Relaxed structures from a DFT study of interstitial P in CdSe (P63mc)

They can include metastable forms and reference structures, such as a clean host or a free molecule. Learned potentials proposed many of the starting structures, and made any amorphous part.

A periodic cell (Cd24PSe24, charge +3), relaxed in DD-RSH-CAM:
49
Lattice="8.6326 0 -7.0431 -4.3163 7.476 -7.0431 4.3163 7.476 7.0431" pbc="T T T"
P 4.33 7.494 -12.44
Se 6.494 8.749 -7.857
Se 4.315 4.934 -7.841
Se 2.114 8.72 -7.847
Cd 2.175 6.223 -7.083
Cd 6.432 6.257 -7.075
Cd 4.298 9.925 -7.074
Se 8.648 2.142 -4.472
Se 2.136 6.3 -4.452
Se -2.47 6.445 -4.457
Se 6.832 13.908 -4.461
Se 4.231 2.556 -4.42
Se 6.433 6.21 -4.445
Se 8.661 9.863 -4.417
Se 4.397 9.956 -4.446
Se 0.133 10.051 -4.418
Cd 2.138 1.28 -3.486
Cd 4.267 5.035 -3.526
Cd 10.802 8.647 -3.496
Cd 6.496 8.68 -3.503
Cd 2.239 8.751 -3.507
Cd 0.053 12.507 -3.486
Cd 0.304 4.821 -3.447
Cd 8.615 5.309 -3.443
Cd -1.881 8.899 -3.356
Cd 3.997 12.272 -3.431
Cd 6.244 1.412 -3.349
Cd 8.662 12.179 -3.345
Se 2.144 1.262 -0.851
Se 8.552 4.929 -0.888
Se 4.281 4.983 -0.906
Se -0.027 5.066 -0.897
Se 2.17 8.722 -0.891
Se 6.472 8.692 -0.887
Se 10.777 8.681 -0.858
Se 4.372 12.405 -0.88
Se 0.013 12.452 -0.851
Cd -0.036 2.579 -0.196
Cd 10.714 6.145 -0.162
Cd 2.237 13.678 -0.175
Cd 4.273 2.532 0.001
Cd 6.408 6.224 -0.026
Cd 2.172 6.252 -0.024
Cd 4.327 9.903 -0.004
Cd 8.616 9.892 -0.003
Cd 0.053 9.968 -0.001
Se 2.193 6.171 2.619
Se 6.493 6.299 2.619
Se 4.274 9.943 2.637

A periodic cell (Cd24PSe24, charge +2, net moment 1 μB), relaxed in DD-RSH-CAM:
49
Lattice="8.6326 0 -7.0431 -4.3163 7.476 -7.0431 4.3163 7.476 7.0431" pbc="T T T"
P 4.97 8.252 -9.78
Se 6.299 8.838 -8.053
Se 2.107 8.7 -7.952
Se 4.266 5.026 -7.931
Cd 8.607 2.429 -7.067
Cd 6.409 6.252 -7.083
Cd 4.251 2.545 -7.021
Cd 2.09 6.221 -7.028
Cd 4.102 10.056 -6.936
Se -2.055 5.79 -4.575
Se 6.483 6.226 -4.45
Se 0.19 10.082 -4.491
Se 4.184 2.581 -4.376
Se 2.113 6.269 -4.39
Cd -1.517 8.26 -4.366
Se 4.375 9.967 -4.368
Se 8.595 9.962 -4.431
Se 6.489 13.784 -4.382
Se 8.695 2.494 -4.128
Cd 6.252 1.302 -3.544
Cd 4.304 5.081 -3.53
Cd 2.249 8.734 -3.495
Cd 6.494 8.68 -3.497
Cd 10.759 8.771 -3.479
Cd 8.576 12.447 -3.515
Cd 4.362 12.464 -3.547
Cd 2.154 1.187 -3.402
Cd 0.157 4.812 -3.423
Cd 8.616 5.146 -3.369
Se 4.271 5.085 -0.893
Se 2.12 8.704 -0.872
Se 6.456 8.744 -0.873
Se 4.335 12.387 -0.921
Se -0.139 12.501 -0.909
Se -0.052 4.946 -0.794
Se 8.533 5.034 -0.778
Se 10.729 8.76 -0.82
Se 2.178 1.213 -0.712
Cd 2.136 13.559 -0.196
Cd 4.363 2.614 -0.108
Cd 2.093 6.225 0.033
Cd 10.692 6.277 0.046
Cd 4.294 9.933 0.034
Cd 0.135 10.103 0.009
Cd 6.39 6.313 0.091
Se 6.472 6.206 2.722
Se 2.096 6.281 2.665
Se 4.343 9.859 2.681
Cd 4.235 5.069 3.517

A periodic cell (Cd24PSe24, charge +1), relaxed in DD-RSH-CAM:
49
Lattice="8.6326 0 -7.0431 -4.3163 7.476 -7.0431 4.3163 7.476 7.0431" pbc="T T T"
Cd 4.36 5.113 -10.57
P 5.19 8.331 -9.951
Se 6.238 8.875 -7.965
Se 4.27 5.006 -7.932
Se 2.076 8.691 -7.939
Cd 6.375 6.298 -7.085
Cd 4.259 2.526 -7.011
Cd 2.112 6.223 -7.017
Cd 8.608 2.485 -6.903
Cd 4.068 10.042 -6.934
Se -1.964 5.612 -4.702
Se 0.246 10.042 -4.517
Se 4.161 2.558 -4.361
Se 2.126 6.252 -4.373
Se 6.469 6.258 -4.443
Cd -1.427 8.137 -4.369
Se 4.371 9.951 -4.357
Se 8.584 10.028 -4.431
Se 6.5 13.785 -4.413
Se 8.523 2.583 -4.127
Cd 4.392 12.45 -3.585
Cd 6.259 1.287 -3.521
Cd 4.319 5.059 -3.521
Cd 6.523 8.718 -3.49
Cd 10.723 8.803 -3.492
Cd 2.149 1.152 -3.368
Cd 0.183 4.753 -3.416
Cd 8.596 5.164 -3.36
Cd 2.267 8.717 -3.446
Se 4.368 12.401 -0.957
Se 4.253 5.088 -0.877
Se 6.443 8.745 -0.859
Se -0.145 12.489 -0.934
Se -0.08 4.967 -0.799
Se 8.525 5.047 -0.759
Se 2.097 8.735 -0.831
Se 10.76 8.797 -0.824
Se 2.134 1.227 -0.688
Cd 2.14 13.551 -0.259
Cd 4.341 2.601 -0.11
Cd 2.062 6.243 0.038
Cd 10.706 6.306 0.011
Cd -0.015 10.046 -0.029
Cd 4.284 9.968 0.044
Cd 6.38 6.314 0.109
Se 6.467 6.178 2.74
Se 2.091 6.29 2.675
Se 4.357 9.8 2.682
Cd 4.212 5.002 3.494

A periodic cell (Cd24PSe24, net moment 1 μB), relaxed in DD-RSH-CAM:
49
Lattice="8.6326 0 -7.0431 -4.3163 7.476 -7.0431 4.3163 7.476 7.0431" pbc="T T T"
P 2.827 6.815 -11.773
Cd 4.644 4.943 -10.436
Se 2.183 8.777 -7.979
Se 6.509 8.767 -7.939
Se 4.495 5.007 -7.809
Cd 2.119 6.183 -7.431
Cd 4.334 9.965 -7.069
Cd 4.396 2.507 -7.025
Cd 6.617 6.306 -6.985
Se 2.204 6.155 -4.678
Se 8.849 2.771 -4.482
Se 0.089 10.007 -4.465
Se 8.737 10.03 -4.467
Se 4.428 2.522 -4.392
Se -2.046 6.345 -4.393
Se 6.548 6.363 -4.355
Se 4.262 9.802 -4.446
Cd 0.108 5 -3.637
Cd 4.357 5.055 -3.643
Cd 2.113 8.528 -3.62
Cd 2.285 1.275 -3.509
Cd 6.729 1.557 -3.53
Cd 8.722 5.184 -3.484
Cd -2.094 8.845 -3.534
Cd 6.554 8.886 -3.525
Cd 3.735 12.098 -3.379
Se 6.247 12.975 -3.228
Se 0.041 5.03 -0.986
Se 4.336 5.008 -0.98
Se 2.159 8.681 -0.975
Se -0.008 12.455 -0.999
Se 2.176 1.266 -0.884
Se 8.65 5 -0.856
Se 6.527 8.798 -0.888
Se 10.838 8.751 -0.922
Se 4.101 12.364 -0.768
Cd 4.341 2.527 -0.062
Cd 0.022 2.563 -0.071
Cd 2.184 6.216 -0.058
Cd 10.806 6.223 -0.057
Cd 6.472 6.276 -0.117
Cd 0.058 9.997 -0.073
Cd 4.294 9.871 0.013
Cd 2.02 13.754 0.029
Se 6.455 6.303 2.541
Se 2.219 6.341 2.571
Se 4.424 9.96 2.64
Cd 4.316 5.029 3.415
Cd 2.243 8.794 3.497

A periodic cell (Cd24PSe24, charge -1), relaxed in DD-RSH-CAM:
49
Lattice="8.6326 0 -7.0431 -4.3163 7.476 -7.0431 4.3163 7.476 7.0431" pbc="T T T"
P 2.947 6.544 -11.608
Cd 4.84 5.129 -10.552
Se 2.133 8.703 -8.027
Se 4.56 5.048 -7.903
Se 6.507 8.81 -7.907
Cd 2.058 6.062 -7.62
Cd 4.385 2.571 -7.068
Cd 4.258 9.932 -7.09
Cd 6.628 6.331 -6.962
Cd -2.351 6.296 -6.932
Cd 6.455 13.683 -6.908
Se 2.292 6.12 -4.77
Se 4.152 9.856 -4.464
Se 0.092 10.059 -4.463
Se 8.835 10.121 -4.46
Se 4.44 2.574 -4.422
Se 8.749 2.723 -4.44
Se -1.739 6.473 -4.388
Se 6.592 6.536 -4.334
Cd 4.456 5.122 -3.672
Cd 2.074 8.47 -3.666
Cd 6.629 1.302 -3.629
Cd 0.267 4.963 -3.615
Cd 6.534 9.189 -3.559
Cd 2.307 1.331 -3.518
Cd 8.669 5.169 -3.495
Cd -2.103 8.926 -3.504
Cd 3.647 12.207 -3.356
Se 6.178 12.597 -3.19
Se 0.052 5.006 -0.962
Se 4.354 4.993 -1
Se 2.129 8.629 -1.005
Se -0.049 12.484 -0.971
Se 2.159 1.268 -0.887
Se 8.658 4.991 -0.852
Se 10.814 8.707 -0.873
Se 6.515 8.833 -0.919
Se 3.963 12.302 -0.707
Cd 6.487 6.295 -0.163
Cd 4.344 2.499 -0.062
Cd 0.085 10.02 -0.055
Cd -0.001 2.54 -0.037
Cd 2.204 6.183 -0.044
Cd 4.256 9.821 0.023
Se 6.389 6.379 2.499
Se 2.193 6.319 2.581
Se 4.404 9.933 2.657
Cd 4.314 5.065 3.456
Cd 2.228 8.76 3.553

A periodic cell (Cd24PSe24, net moment 1 μB), relaxed in DD-RSH-CAM:
49
Lattice="8.6326 0 -7.0431 -4.3163 7.476 -7.0431 4.3163 7.476 7.0431" pbc="T T T"
Cd 4.392 5.025 -10.463
Cd 1.889 8.64 -10.438
P 4.739 9.792 -10.19
Se 4.35 4.936 -7.836
Se 2.086 8.614 -7.837
Se 6.647 8.565 -7.845
Cd 4.38 9.876 -7.341
Cd 2.133 6.113 -7.018
Cd 0.01 9.968 -6.998
Cd 6.5 13.704 -6.956
Cd 6.528 6.125 -6.923
Se 7.756 2.904 -4.868
Se 4.381 9.983 -4.592
Se 4.141 2.465 -4.366
Se -2.086 6.131 -4.443
Se 2.193 6.196 -4.383
Se 0.217 9.981 -4.383
Se 8.655 10.031 -4.363
Se 6.461 6.305 -4.294
Se 6.525 13.698 -4.327
Cd 10.715 8.636 -3.571
Cd 4.335 12.396 -3.587
Cd 0.055 4.92 -3.543
Cd 4.348 4.952 -3.51
Cd -1.755 8.548 -3.541
Cd 2.364 8.698 -3.543
Cd 6.469 8.821 -3.538
Cd -0.022 12.438 -3.475
Cd 8.607 5.142 -3.308
Se 0.011 4.927 -0.921
Se 4.318 4.95 -0.862
Se 10.722 8.643 -0.937
Se 2.195 8.675 -0.892
Se 6.468 8.707 -0.889
Se 4.323 12.36 -0.925
Se 2.205 1.151 -0.806
Se -0.035 12.41 -0.845
Se 8.608 5.045 -0.693
Cd 0.007 2.377 -0.259
Cd 2.141 6.181 -0.038
Cd 0.062 9.924 0.049
Cd 4.326 9.903 0.035
Cd 8.618 9.903 0.036
Cd 2.172 13.57 -0.036
Cd 6.41 6.258 0.073
Se 2.132 6.144 2.617
Se 6.458 6.2 2.709
Se 4.257 9.899 2.669
Cd 6.371 8.663 3.599

A periodic cell (Cd24PSe24, charge +1, net moment 2 μB), relaxed in DD-RSH-CAM:
49
Lattice="8.6326 0 -7.0431 -4.3163 7.476 -7.0431 4.3163 7.476 7.0431" pbc="T T T"
Cd 4.342 4.984 -10.488
Cd 1.784 8.519 -10.399
Se 4.326 4.95 -7.867
Se 6.492 8.65 -7.858
Se 2.135 8.689 -7.855
Cd 4.328 9.946 -7.113
Cd 2.161 6.181 -7.01
Cd 6.489 6.153 -6.983
Cd -0.012 9.964 -6.981
Cd 6.482 13.69 -7.001
Se 7.709 2.649 -4.889
Se 4.353 9.984 -4.465
Se 4.18 2.468 -4.405
Se -2.155 6.173 -4.436
Se 2.229 6.226 -4.381
Se 6.461 6.264 -4.355
Se 0.164 9.965 -4.36
Se 8.589 10.014 -4.415
Se 6.488 13.651 -4.371
P 9.666 3.038 -4.131
Cd 0.056 5.013 -3.578
Cd 4.352 4.93 -3.491
Cd 2.303 8.697 -3.491
Cd 6.456 8.761 -3.514
Cd 4.315 12.42 -3.511
Cd 0.013 12.456 -3.498
Cd -1.759 8.481 -3.381
Cd 8.685 5.415 -3.333
Se 10.664 8.634 -0.99
Se 4.319 4.943 -0.858
Se -0.002 5.002 -0.938
Se 2.157 8.707 -0.863
Se 6.428 8.698 -0.88
Se -0.034 12.438 -0.871
Se 4.319 12.444 -0.87
Se 2.166 1.216 -0.838
Se 8.6 5.003 -0.779
Cd -0.082 2.442 -0.458
Cd 2.162 6.199 -0.053
Cd 8.582 9.923 -0.006
Cd 0.003 9.955 -0.003
Cd 4.303 9.958 0.014
Cd 2.138 13.655 -0.041
Cd 6.415 6.241 0.056
Se 2.246 6.299 2.589
Se 6.483 6.216 2.685
Se 4.305 9.993 2.657
Cd 2.112 8.79 3.416
Cd 6.386 8.68 3.558

A periodic cell (Cd24PSe24, charge -3), relaxed in DD-RSH-CAM:
49
Lattice="8.6326 0 -7.0431 -4.3163 7.476 -7.0431 4.3163 7.476 7.0431" pbc="T T T"
P 4.308 7.472 -12.302
Cd 4.297 5.313 -10.751
Cd 6.208 8.542 -10.74
Cd 2.454 8.571 -10.748
Se 4.298 5.037 -8.007
Se 2.222 8.704 -8.011
Se 6.432 8.671 -7.995
Cd 2.07 6.188 -7.165
Cd 4.329 10.06 -7.158
Cd 4.308 2.56 -7.117
Cd 6.542 6.169 -7.143
Cd 0.072 9.926 -7.113
Cd 8.567 9.932 -7.108
Cd 8.671 2.243 -6.661
Cd -2.388 6.326 -6.662
Cd 6.658 13.858 -6.637
Se 4.492 2.432 -4.463
Se 2.354 6.106 -4.469
Se -0.126 9.856 -4.461
Se 4.123 9.877 -4.464
Se 8.605 10.147 -4.454
Se 6.528 6.435 -4.45
Se 8.681 3.058 -4.055
Se -1.666 5.945 -4.061
Se 5.958 13.432 -4.031
Cd 4.55 4.928 -3.582
Cd 2.007 8.562 -3.579
Cd 6.418 8.931 -3.582
Cd -0.235 12.327 -3.516
Cd 0.433 4.73 -3.293
Cd 8.711 5.485 -3.299
Cd 3.848 12.225 -3.29
Se 2.252 1.236 -0.933
Se 4.377 4.984 -0.919
Se 2.125 8.662 -0.914
Se 6.429 8.768 -0.914
Se 10.75 8.799 -0.928
Se -0.06 12.392 -0.924
Se 0.102 4.774 -0.676
Se 8.766 5.183 -0.678
Se 4.072 12.466 -0.672
Cd 2.182 6.181 0.03
Cd 6.499 6.266 0.03
Cd 4.259 9.962 0.039
Se 6.235 6.14 2.642
Se 2.225 6.502 2.637
Se 4.523 9.833 2.65
Cd 6.709 8.581 3.514
Cd 2.176 9.01 3.526

A periodic cell (Cd24PSe24, charge +3), relaxed in HSE06:
49
Lattice="8.6326 0 -7.0431 -4.3163 7.476 -7.0431 4.3163 7.476 7.0431" pbc="T T T"
P 4.293 7.473 -8.921
Se 4.286 5.353 -7.977
Se 2.445 8.538 -7.992
Se 6.128 8.517 -7.982
Cd 1.867 6.078 -6.878
Cd 6.703 6.064 -6.867
Cd 4.289 10.25 -6.871
Se 8.674 2.486 -4.383
Se 4.262 2.553 -4.415
Se -2.155 6.214 -4.376
Se 8.654 9.897 -4.399
Se 0.084 10.009 -4.407
Se 6.465 13.725 -4.377
Se 2.125 6.225 -4.336
Se 6.518 6.207 -4.321
Se 4.339 10.005 -4.327
Cd 6.421 1.319 -3.718
Cd -2.049 8.744 -3.685
Cd 8.618 12.382 -3.698
Cd 4.316 5.034 -3.555
Cd 2.204 8.716 -3.554
Cd 6.472 8.705 -3.563
Cd -0.027 4.938 -3.523
Cd 8.707 4.96 -3.525
Cd 4.303 12.518 -3.522
Se 2.188 1.185 -0.904
Se 0.075 4.908 -0.896
Se 4.353 5.014 -0.923
Se 8.62 5.087 -0.899
Se 2.131 8.646 -0.925
Se 10.836 8.742 -0.887
Se 6.422 8.773 -0.93
Se 4.181 12.388 -0.898
Se -0.066 12.482 -0.904
Cd 0.058 2.447 0.024
Cd 2.182 6.19 0.02
Cd 6.457 6.297 -0.002
Cd 10.77 6.263 0.034
Cd 4.25 9.915 0.017
Cd 2.094 13.682 0.035
Cd 4.024 2.679 0.085
Cd 8.623 9.602 0.082
Cd 0.341 10.163 0.098
Se 2.185 6.218 2.635
Se 6.492 6.26 2.617
Se 4.312 9.957 2.632
Cd 4.354 5.039 3.494
Cd 2.21 8.681 3.517
Cd 6.449 8.72 3.496

A periodic cell (Cd24PSe24, charge +3), relaxed in DD-RSH-CAM:
49
Lattice="8.6326 0 -7.0431 -4.3163 7.476 -7.0431 4.3163 7.476 7.0431" pbc="T T T"
P 4.294 7.473 -8.919
Se 4.286 5.362 -7.979
Se 2.453 8.533 -7.994
Se 6.121 8.513 -7.982
Cd 1.866 6.078 -6.878
Cd 6.703 6.065 -6.866
Cd 4.288 10.251 -6.87
Se 8.675 2.483 -4.379
Se 4.259 2.556 -4.418
Se -2.157 6.215 -4.372
Se 8.652 9.892 -4.401
Se 0.088 10.01 -4.41
Se 6.467 13.726 -4.372
Se 2.125 6.226 -4.336
Se 6.518 6.206 -4.32
Se 4.34 10.005 -4.326
Cd 6.418 1.321 -3.718
Cd -2.046 8.745 -3.684
Cd 8.617 12.378 -3.696
Cd 4.314 5.034 -3.553
Cd 2.205 8.717 -3.553
Cd 6.472 8.704 -3.562
Cd -0.027 4.938 -3.522
Cd 8.707 4.96 -3.524
Cd 4.303 12.518 -3.521
Se 2.192 1.186 -0.902
Se 0.077 4.906 -0.895
Se 4.355 5.01 -0.923
Se 8.62 5.09 -0.899
Se 2.128 8.646 -0.925
Se 10.833 8.746 -0.884
Se 6.425 8.776 -0.93
Se 4.178 12.387 -0.897
Se -0.069 12.479 -0.903
Cd 0.059 2.445 0.025
Cd 2.184 6.191 0.018
Cd 6.455 6.298 -0.004
Cd 10.771 6.264 0.035
Cd 4.251 9.912 0.014
Cd 2.091 13.684 0.035
Cd 4.043 2.67 0.078
Cd 8.622 9.624 0.075
Cd 0.323 10.151 0.091
Se 2.185 6.217 2.634
Se 6.493 6.261 2.616
Se 4.311 9.958 2.631
Cd 4.355 5.039 3.495
Cd 2.209 8.68 3.518
Cd 6.449 8.721 3.497
